Relaxed structures: Cu3AgNb4O12

Hydrostatic pressure was applied to Cu3AgNb4O12. The atoms and the lattice relaxed at each pressure.

Cu3AgNb4O12 (P1), at 2.5 GPa, relaxed in r2SCAN (VASP):
20
Lattice="5.5958 -0.002 0.0175 -0.0021 5.1988 -0.0159 -0.6117 -0.0238 7.6924" pbc="T T T"
Ag 5.55 5.194 0.018
O 0.006 2.987 0.054
O 3.817 1.634 1.506
O 1.064 1.075 1.625
Nb 2.697 0.082 1.703
Nb -0.063 2.685 2.148
O 1.596 3.641 2.379
O 4.359 4.238 2.364
O 2.529 0.651 3.811
Cu 2.574 2.667 3.807
O 5.283 1.939 3.89
Cu 5.248 5.129 3.877
O 3.467 3.599 5.3
O 0.591 4.182 5.322
Nb 2.31 5.119 5.503
Nb -0.433 2.505 5.925
O 3.903 1.057 6.087
O 1.226 1.567 6.214
O 2.216 4.509 7.642
Cu 2.276 2.468 7.671

Cu3AgNb4O12 (P1), at 2.5 GPa, relaxed in PBEsol (VASP):
20
Lattice="5.6222 0.0034 0.0155 0.0029 5.1375 -0.03 -0.617 -0.0452 7.6104" pbc="T T T"
Ag 5.592 0.008 0.032
O 0.003 2.965 0.066
O 3.832 1.664 1.501
O 1.055 1.084 1.591
Nb 2.701 0.116 1.662
Nb -0.067 2.685 2.139
O 1.613 3.625 2.34
O 4.37 4.232 2.321
O 2.538 0.672 3.76
O -0.309 1.856 3.833
Cu 2.556 2.669 3.751
Cu 5.313 5.001 3.818
O 3.51 3.521 5.215
O 0.601 4.097 5.258
Nb 2.323 5.024 5.419
Nb -0.441 2.431 5.858
O 3.917 1.003 6.033
O 1.243 1.522 6.15
O 2.242 4.402 7.526
Cu 2.269 2.378 7.593

Cu3AgNb4O12 (P1), at 5 GPa, relaxed in r2SCAN (VASP):
20
Lattice="5.578 -0.0016 0.0282 -0.0018 5.1787 -0.0193 -0.595 -0.029 7.6462" pbc="T T T"
Ag 5.535 5.174 0.024
O 0.008 2.976 0.06
O 3.805 1.643 1.511
O 1.056 1.073 1.617
Nb 2.689 0.091 1.695
Nb -0.06 2.685 2.136
O 1.601 3.632 2.367
O 4.347 4.234 2.352
O 2.529 0.649 3.789
Cu 2.573 2.656 3.782
O 5.274 1.916 3.881
Cu 5.246 5.093 3.859
O 3.473 3.575 5.267
O 0.597 4.161 5.292
Nb 2.314 5.091 5.475
Nb -0.422 2.487 5.883
O 3.897 1.045 6.066
O 1.237 1.556 6.179
Cu 2.282 2.445 7.63
O 2.226 4.478 7.589

Cu3AgNb4O12 (P1), at 5 GPa, relaxed in PBEsol (VASP):
20
Lattice="5.5995 0.0038 0.0255 0.0032 5.1187 -0.0334 -0.6006 -0.0504 7.5726" pbc="T T T"
Ag 5.571 0.008 0.041
O 0.003 2.955 0.072
O 3.816 1.673 1.509
O 1.046 1.082 1.584
Nb 2.692 0.12 1.653
Nb -0.065 2.681 2.133
O 1.615 3.618 2.329
O 4.355 4.23 2.31
O 2.536 0.67 3.741
Cu 2.552 2.656 3.728
O -0.299 1.836 3.819
Cu -0.296 4.968 3.779
O 3.511 3.497 5.187
O 0.604 4.077 5.234
Nb 2.325 4.997 5.392
Nb -0.43 2.415 5.828
O 3.907 0.991 6.017
O 1.253 1.51 6.122
O 2.25 4.372 7.482
Cu 2.274 2.357 7.56

Cu3AgNb4O12 (P1), at 7.5 GPa, relaxed in r2SCAN (VASP):
20
Lattice="5.5607 -0.0013 0.0385 -0.0015 5.1591 -0.0233 -0.5788 -0.0351 7.6064" pbc="T T T"
Ag 5.521 5.155 0.028
O 0.009 2.965 0.066
O 3.793 1.651 1.518
O 1.047 1.071 1.61
Nb 2.681 0.098 1.687
Nb -0.058 2.682 2.129
O 4.335 4.229 2.339
O 1.605 3.624 2.355
O 2.53 0.647 3.77
Cu 2.572 2.644 3.759
Cu 5.243 5.054 3.842
O 5.267 1.891 3.876
O 3.48 3.552 5.237
O 0.602 4.141 5.265
Nb 2.318 5.064 5.448
Nb -0.412 2.471 5.85
O 3.891 1.034 6.05
O 1.249 1.545 6.15
O 2.235 4.447 7.542
Cu 2.289 2.422 7.597

Cu3AgNb4O12 (P1), at 7.5 GPa, relaxed in PBEsol (VASP):
20
Lattice="5.5761 0.0043 0.0342 0.0037 5.1043 -0.0368 -0.5858 -0.0555 7.5359" pbc="T T T"
Ag 5.551 0.008 0.048
O 0.002 2.947 0.077
O 3.799 1.683 1.515
Nb 2.683 0.127 1.645
O 1.037 1.081 1.578
Nb -0.062 2.68 2.126
O 1.619 3.612 2.316
O 4.341 4.231 2.299
O 2.533 0.667 3.722
Cu 2.549 2.644 3.705
O -0.291 1.82 3.805
Cu -0.287 4.947 3.759
O 3.509 3.477 5.159
O 0.604 4.061 5.211
Nb 2.324 4.971 5.365
Nb -0.419 2.398 5.8
O 3.895 0.98 6
O 1.262 1.5 6.094
O 2.256 4.347 7.438
Cu 2.28 2.341 7.525
